Crystal record: Po3Se (Im-3m)

This crystal was derived from Po (Pm-3m) by replacing 25% of the Po by Se in an ordered pattern.

How was it computed?
The geometry is from r2SCAN (our DFT code, 600 eV cutoff) under symmetry constraints. Values from the hybrid HSE06 (our DFT code) and PBEsol (our DFT code) follow a separate relaxation.

Computing times, on virtual CPUs of a shared AMD EPYC server
Method | k-points | One run
r2SCAN (our DFT code) | 8×8×8 | 37 s on 1 CPU
r2SCAN (VASP) | 8×8×8 | not given
PBEsol (our DFT code) | 8×8×8 | 28 s on 1 CPU
r2SCAN+SOC (VASP) | 8×8×8 | not given
HSE06 (our DFT code) | 7×7×7 | 63 s on 8 CPUs
RPA@r2SCAN (VASP) | n/a | not given
One run is the wall time to compute the 4-atom cell from scratch, at fixed geometry with those k-points, plus any analysis of its bands, orbitals and charges, which differs between methods. The RPA's time for a cell covers about twenty starts of its program, on the primitive cell and several k-meshes, which count as one run.

Spin-orbit coupling splits the 6p bands of Po by 2 eV or more, so the gaps, masses and densities of states of a method without it are rough. HSE06 tends to make a metal's bands too wide and its moments too large, so a GGA is often nearer to measurement. The density of states is a broadened average over interpolated bands, and can be 20% or more from the value at the Fermi level itself. A review of the runs doubts the shear modulus from r2SCAN (our DFT code) and WC (SIESTA), as the k-mesh, or the interpolation on it, may be too coarse.

Where are the atoms?
The crystal is cubic (Im-3m). Its primitive cell in fractional coordinates:
a, b, c = 5.582, 5.582, 5.582 Å; α, β, γ = 109.47°, 109.47°, 109.47°
Se 0 0 0
Po 0 0.5 0.5
Po 0.5 0 0.5
Po 0.5 0.5 0

What does the calculation predict?
Property | r2SCAN | HSE06 | PBEsol
Formation energy (eV/atom) | 0.089 | 0.114 | 0.060
Volume per atom (Å³) | 33.47 | 32.61 | 32.35
Bulk modulus (GPa) | 54 | n/a | 57
Density of states within 0.4 eV of E_F (states/eV per atom) | 0.62 | 0.57 | 0.62
Shear modulus (GPa) | 8 | n/a | n/a
Debye temperature from elasticity (K) | 102 | n/a | n/a

It has no band gap in r2SCAN, and the states at the Fermi level are mainly Po p. It has none in HSE06 either.

What is known of its stability?
At 0 K, local-orbital WC in the program SIESTA finds no imaginary vibration at the zone centre, though the machine-learned potential PET-MAD-S 1.6 finds it unstable, with imaginary vibration in a supercell of 32 atoms (down to 63i cm⁻¹). In r2SCAN it is unstable against its elements. The RPA's numerical error is about 5 meV per atom in a crystal with a clear gap and 15 in one without, or at times three times that, so it doesn't resolve smaller differences. In RPA@r2SCAN (VASP), at the r2SCAN geometry, this crystal's formation energy from the elements is 0.080 eV/atom, and its energy of mixing from Po and Se in the Pm-3m structure is 6.4 meV/atom.